Relaxed structures: LaPt2Si2

The amount of Pd in LaPt2Si2 was varied, by putting it in place of one Pt atom (4-fold site) in cells of 20 and 10 atoms. In each cell the atoms and the lattice relaxed.

Pd substituting for Pt (4-fold site) in LaPt2Si2 (P4/nmm), 12.5% Pd, relaxed in PBE (Quantum ESPRESSO):
{"group": "I-42m", "cell": {"a": 6.111, "c": 19.79}, "sites": [["La", "8i", 0.2493, 0.2493, 0.628], ["Pd", "2a", 0, 0, 0], ["Pt", "2b", 0, 0, 0.5], ["Pt", "4c", 0, 0.5, 0], ["Pt", "8i", 0.2489, 0.2489, 0.8099], ["Si", "4d", 0, 0.5, 0.25], ["Si", "4e", 0, 0, 0.2505], ["Si", "8i", 0.2464, 0.2464, 0.4352]]}

Pd substituting for Pt (4-fold site) in LaPt2Si2 (P4/nmm), 25% Pd, relaxed in PBE (Quantum ESPRESSO):
10
Lattice="0 3.0576 -3.0576 0 3.0576 3.0576 9.8846 0 0" pbc="T T T"
Si 1.277 1.529 -1.529
Pt 3.759 1.529 -1.529
La 7.344 1.529 -1.529
Pd 0 0 0
Si 4.942 0 0
Pt 0 3.058 0
Si 4.942 3.058 0
La 2.54 1.529 1.529
Pt 6.126 1.529 1.529
Si 8.607 1.529 1.529
